Relaxed structures: Ni4TiGeO8

In Ni4TiGeO8, every Ge atom was replaced by Si or Sn. Each began in the structure of Ni4TiGeO8, and the atoms and the lattice relaxed within its symmetry.

Ni4TiSiO8 (F-43m), held on the lattice of Ni4TiGeO8, spin-polarized, relaxed in PBEsol:
{"group": "F-43m", "cell": {"a": 8.233}, "sites": [["Ni", "16e", 0.1251, 0.1251, 0.3749], ["O", "16e", 0.1294, 0.1294, 0.1294], ["O", "16e", 0.1319, 0.1319, 0.6319], ["Si", "4d", 0.25, 0.25, 0.75], ["Ti", "4a", 0, 0, 0]]}
